Crystal record: AgTl2CoF6 (C2/m)

The starting structure is that of NaTl2GaF6 (Fm-3m), with Ga replaced by Co, and Na replaced by Ag.

Method
VASP relaxed the atoms and the lattice in PBE+U, with PBE PAW potentials (F, Co, Ag, Tl_d), a 520 eV cutoff, Gaussian smearing of 0.05 eV, U = 3.32 eV on Co d and 5×5×5 k-points along the computed cell's own vectors. r2SCAN was run once at that geometry, with no U, from the same starting spins. The spins are collinear and spin–orbit coupling is left out, so no moment has an orbital part. An atom's moment is the part within a sphere round it, so the atoms' moments needn't add up to the cell's. In a test, such moments on V to Ni lay typically 0.2 to 0.4 μB from measured ordered moments. In a test, a search of spin orders like the one below ended with antiparallel spins for three in four known antiferromagnets, and with parallel ones for seven in eight ferromagnets.

Computing times, on virtual CPUs of a shared Intel Xeon server
Method | k-points | Work | Runs | Total CPU time
PBE+U (VASP) | 5×5×5 | 1 cell of 10 atoms, relaxed | 25 | 16 h
r2SCAN (VASP) | 5×5×5 | 1 cell of 10 atoms, fixed geometry | 1 | 2.5 h
A total includes any relaxation, mostly from another method's geometry, and further runs for band edges, spin states, other properties or references, whose cells and meshes can differ.

The relaxed crystal lies within 0.1 Å of the higher symmetry I4/mmm. In a test of crystals so near a higher symmetry, about one in twenty had stopped over 1 meV per atom short of its minimum. In a metal, r2SCAN tends to overstate moments. The PBE+U formation energy is against the pure elements, each relaxed by the same method but with no U on Co. It includes the fitted corrections of Wang et al. (2021) that the Materials Project uses: −0.462 eV for each F and −1.638 eV for each Co. In a test on known compounds, such values lay typically 0.05 eV per atom from measured enthalpies, and over 0.18 in one case of ten. It doesn't show whether the crystal is stable against other compounds.

Structure
The crystal is monoclinic (C2/m). Its 10-atom cell in extended XYZ format, in Å:
10
Lattice="-0.0054 4.2728 4.4154 4.2619 0.0055 4.4044 4.2674 4.2674 0" pbc="T T T"
F 6.514 4.249 4.387
F 4.279 2.014 4.387
F 4.259 6.503 4.413
F 4.255 4.273 6.844
F 4.283 4.245 1.955
F 2.025 4.269 4.413
Co 0.002 4.259 4.405
Ag 4.269 4.259 4.4
Tl 2.148 2.113 2.183
Tl 6.391 6.405 6.616

Spin moments in μB, in the same order of atoms:
PBE+U: −0.04 −0.04 −0.04 −0.02 −0.02 −0.04 2.52 −0.36 0.00 0.00
r2SCAN: 0.02 0.03 0.02 0.10 0.10 0.03 2.96 −0.21 0.00 0.00

Results
Net spin moment of the 10-atom cell: PBE+U gives 2.00 μB, r2SCAN gives 3.08 μB
Formation energy: PBE+U gives −1.980 eV/atom
Volume: PBE+U gives 16.06 Å³ per atom

In PBE+U the state given has antiparallel spins that don't cancel, and no gap or one of under 0.1 eV. Its spins started with sizes of 4 μB on Co. The crystal was first relaxed from a start with parallel spins, and two other patterns of signs were then tried at that geometry. The first state was taken further. The nearest other had antiparallel spins that cancel, and lay 85 meV per atom of Co above it. An order that wasn't tried may lie lower. The same was done from low starting moments on Co, which ended 23 meV per atom higher, with no moment on Co. While the symmetry was kept, the lowest of these states had partly filled d levels and no gap. So it was relaxed again with no symmetry, which lets the d orbitals fill otherwise. That lowered it by 74 meV per atom, and gave the structure and values here. The orders weren't compared again. Any distortions of under 0.02 Å were then averaged out. The crystal started in the space group Fm-3m and ended in C2/m. That change may belong to this one state at 0 K, and need not be seen in a sample. r2SCAN reached another spin state than PBE+U did.